Crystal record: YLuBiO2 (I4mm)

This crystal was derived from Y2AuO2 (I4/mmm) by replacing Au by Ag, then replacing 50% of the Y by Lu in an ordered pattern, then replacing Ag by Bi.

Method
Our DFT code relaxed the cell in r2SCAN, with our DFT code's soft PAW datasets, plane waves to 500 eV, Gaussian smearing of 0.1 eV. A copy was also relaxed with PBEsol (our DFT code), the machine-learned potential MACE-MPA-0 and optPBE-vdW (VASP).

Computing times, on virtual CPUs of a shared AMD EPYC server
Method | k-points | One run
r2SCAN (our DFT code) | 11×11×11 | 85 s on 1 CPU
PBEsol (our DFT code) | 11×11×11 | 55 s on 1 CPU
optPBE-vdW (VASP) | 11×11×11 | not given
r2SCAN (our DFT code, second run) | 11×11×11 | 57 s on 1 CPU
HSE06 (our DFT code) | 9×9×9 | 44 s on 8 CPUs
MACE-MPA-0 | n/a | under 1 s on 1 CPU
One run is the wall time to compute the 5-atom cell from scratch, at fixed geometry with those k-points, plus any analysis of its bands, orbitals and charges, which differs between methods.

optPBE-vdW is a nonlocal van der Waals functional whose exchange was fitted to molecular dimers. The density of states is a broadened average over interpolated bands, and can be 20% or more from the value at the Fermi level itself.

Structure
data_YLuBiO2
_symmetry_space_group_name_H-M 'I4mm'
_symmetry_Int_Tables_number 107
_cell_length_a 3.829
_cell_length_b 3.829
_cell_length_c 13.361
_cell_angle_alpha 90
_cell_angle_beta 90
_cell_angle_gamma 90
loop_
_atom_site_label
_atom_site_fract_x
_atom_site_fract_y
_atom_site_fract_z
O1 0 0.5 0.248
Lu1 0 0 0.6695
Y1 0 0 0.3323
Bi1 0 0 0.0023

Properties
Property | r2SCAN | PBEsol | MACE-MPA-0 | optPBE-vdW
Formation energy (eV/atom) | −2.916 | −2.728 | −2.779 | −2.829
Volume per atom (Å³) | 19.59 | 19.11 | 19.82 | 20.02
Bulk modulus (GPa) | n/a | 77 | n/a | n/a
Density of states at E_F (states/eV per atom) | 0.11 | 0.12 | n/a | 0.12
Shear modulus (GPa) | n/a | 39 | n/a | n/a
Debye temperature from elasticity (K) | n/a | 261 | n/a | n/a
Highest phonon at Γ (cm⁻¹) | 554 | 550 | 510 | n/a

It has no band gap in r2SCAN, and the states at the Fermi level are mainly Bi p. It has none in HSE06 either.

Stability
At 0 K, r2SCAN finds no imaginary vibration at the zone centre, though MACE-MPA-0 finds it unstable against strain.